Relaxed structures: Ga4BAs3Sb2

In Ga4BAs3Sb2, every Ga atom was replaced by Al or In. Each began in the structure of Ga4BAs3Sb2, and the atoms and the lattice relaxed within its symmetry.

Ga4BAs3Sb2 (Cm), relaxed in HSE06:
{"group": "Cm", "cell": {"a": 13.33, "b": 4.003, "c": 9.831, "beta": 119.06}, "sites": [["As", "2a", 0.0018, 0, 0.7672], ["As", "2a", 0.0995, 0.5, 0.1694], ["As", "2a", 0.2941, 0.5, 0.9436], ["B", "2a", 0.1017, 0.5, 0.3831], ["Ga", "2a", 0.1944, 0, 0.7946], ["Ga", "2a", 0.2938, 0.5, 0.1927], ["Ga", "2a", 0.4089, 0, 0.6123], ["Ga", "2a", 0.499, 0.5, 0.0156], ["Sb", "2a", 0.1867, 0, 0.5192], ["Sb", "2a", 0.42, 0, 0.3524]]}

Ga4BAs3Sb2 (Cm), relaxed in HSEsol+SOC:
{"group": "Cm", "cell": {"a": 13.21, "b": 3.968, "c": 9.743, "beta": 119.07}, "sites": [["As", "2a", 0.002, 0, 0.7674], ["As", "2a", 0.0994, 0.5, 0.1689], ["As", "2a", 0.2942, 0.5, 0.9435], ["B", "2a", 0.1019, 0.5, 0.3834], ["Ga", "2a", 0.1945, 0, 0.7946], ["Ga", "2a", 0.2934, 0.5, 0.1924], ["Ga", "2a", 0.4091, 0, 0.6125], ["Ga", "2a", 0.499, 0.5, 0.0155], ["Sb", "2a", 0.187, 0, 0.5195], ["Sb", "2a", 0.4197, 0, 0.3524]]}

Al4BAs3Sb2 (Cm), relaxed in HSE06:
{"group": "Cm", "cell": {"a": 13.376, "b": 4.002, "c": 9.866, "beta": 119.07}, "sites": [["Al", "2a", 0.194, 0, 0.7954], ["Al", "2a", 0.2928, 0.5, 0.1909], ["Al", "2a", 0.4101, 0, 0.6132], ["Al", "2a", 0.4985, 0.5, 0.0153], ["As", "2a", 0.0021, 0, 0.7685], ["As", "2a", 0.099, 0.5, 0.1689], ["As", "2a", 0.2942, 0.5, 0.9428], ["B", "2a", 0.1019, 0.5, 0.3831], ["Sb", "2a", 0.1868, 0, 0.5191], ["Sb", "2a", 0.4207, 0, 0.3528]]}

Al4BAs3Sb2 (Cm), relaxed in HSEsol+SOC:
{"group": "Cm", "cell": {"a": 13.294, "b": 3.976, "c": 9.807, "beta": 119.07}, "sites": [["Al", "2a", 0.1939, 0, 0.795], ["Al", "2a", 0.2926, 0.5, 0.1907], ["Al", "2a", 0.4101, 0, 0.6132], ["Al", "2a", 0.4985, 0.5, 0.0155], ["As", "2a", 0.0021, 0, 0.7688], ["As", "2a", 0.099, 0.5, 0.1691], ["As", "2a", 0.2941, 0.5, 0.9426], ["B", "2a", 0.1021, 0.5, 0.3834], ["Sb", "2a", 0.1868, 0, 0.5188], ["Sb", "2a", 0.4208, 0, 0.3529]]}

In4BAs3Sb2 (Cm), relaxed in HSE06:
{"group": "Cm", "cell": {"a": 14.1, "b": 4.22, "c": 10.403, "beta": 118.51}, "sites": [["As", "2a", 0.0001, 0, 0.231], ["As", "2a", 0.2081, 0, 0.0585], ["As", "2a", 0.3976, 0, 0.8178], ["B", "2a", 0.3988, 0, 0.6184], ["In", "2a", 0.0006, 0, 0.978], ["In", "2a", 0.0942, 0.5, 0.3916], ["In", "2a", 0.2027, 0, 0.8023], ["In", "2a", 0.3083, 0.5, 0.214], ["Sb", "2a", 0.0698, 0.5, 0.6444], ["Sb", "2a", 0.3197, 0.5, 0.494]]}

In4BAs3Sb2 (Cm), relaxed in HSEsol+SOC:
{"group": "Cm", "cell": {"a": 13.97, "b": 4.176, "c": 10.309, "beta": 118.53}, "sites": [["As", "2a", 0.0001, 0, 0.7692], ["As", "2a", 0.1024, 0.5, 0.1819], ["As", "2a", 0.292, 0.5, 0.9415], ["B", "2a", 0.1015, 0.5, 0.3822], ["In", "2a", 0.1917, 0, 0.7858], ["In", "2a", 0.2967, 0.5, 0.1971], ["In", "2a", 0.4057, 0, 0.6084], ["In", "2a", 0.4994, 0.5, 0.0218], ["Sb", "2a", 0.1805, 0, 0.5064], ["Sb", "2a", 0.4299, 0, 0.3556]]}

Al4BAs3Sb2 (Cm), held on the lattice of Ga4BAs3Sb2, relaxed in r2SCAN:
{"group": "Cm", "cell": {"a": 13.318, "b": 4.007, "c": 9.819, "beta": 119.13}, "sites": [["Al", "2a", 0.1943, 0, 0.7963], ["Al", "2a", 0.2924, 0.5, 0.1904], ["Al", "2a", 0.4108, 0, 0.6144], ["Al", "2a", 0.4985, 0.5, 0.0151], ["As", "2a", 0.0023, 0, 0.7687], ["As", "2a", 0.0985, 0.5, 0.1675], ["As", "2a", 0.2941, 0.5, 0.9424], ["B", "2a", 0.1019, 0.5, 0.3828], ["Sb", "2a", 0.1874, 0, 0.5199], ["Sb", "2a", 0.4198, 0, 0.3526]]}

Al4BAs3Sb2 (Cm), held on the lattice of Ga4BAs3Sb2, relaxed in PBEsol:
{"group": "Cm", "cell": {"a": 13.275, "b": 3.994, "c": 9.788, "beta": 119.12}, "sites": [["Al", "2a", 0.1938, 0, 0.7946], ["Al", "2a", 0.2924, 0.5, 0.1905], ["Al", "2a", 0.4105, 0, 0.614], ["Al", "2a", 0.4986, 0.5, 0.0163], ["As", "2a", 0.002, 0, 0.7693], ["As", "2a", 0.0989, 0.5, 0.169], ["As", "2a", 0.2937, 0.5, 0.9417], ["B", "2a", 0.1025, 0.5, 0.3835], ["Sb", "2a", 0.1867, 0, 0.5182], ["Sb", "2a", 0.4209, 0, 0.3529]]}

Al4BAs3Sb2 (Cm), held on the lattice of Ga4BAs3Sb2, relaxed in HSE06:
{"group": "Cm", "cell": {"a": 13.33, "b": 4.004, "c": 9.831, "beta": 119.06}, "sites": [["Al", "2a", 0.0014, 0, 0.9845], ["Al", "2a", 0.0898, 0.5, 0.3865], ["Al", "2a", 0.2072, 0, 0.8091], ["Al", "2a", 0.3059, 0.5, 0.2046], ["As", "2a", 0.206, 0, 0.0576], ["As", "2a", 0.4011, 0, 0.8313], ["As", "2a", 0.498, 0.5, 0.2315], ["B", "2a", 0.3979, 0, 0.6167], ["Sb", "2a", 0.0794, 0.5, 0.6473], ["Sb", "2a", 0.3132, 0.5, 0.481]]}

Al4BAs3Sb2 (Cm), held on the lattice of Ga4BAs3Sb2, relaxed in HSEsol+SOC:
{"group": "Cm", "cell": {"a": 13.211, "b": 3.967, "c": 9.743, "beta": 119.07}, "sites": [["Al", "2a", 0.0014, 0, 0.9842], ["Al", "2a", 0.0897, 0.5, 0.3864], ["Al", "2a", 0.2075, 0, 0.8094], ["Al", "2a", 0.3061, 0.5, 0.2051], ["As", "2a", 0.2061, 0, 0.0579], ["As", "2a", 0.4011, 0, 0.8312], ["As", "2a", 0.498, 0.5, 0.2311], ["B", "2a", 0.3976, 0, 0.6163], ["Sb", "2a", 0.0793, 0.5, 0.6472], ["Sb", "2a", 0.3132, 0.5, 0.4813]]}
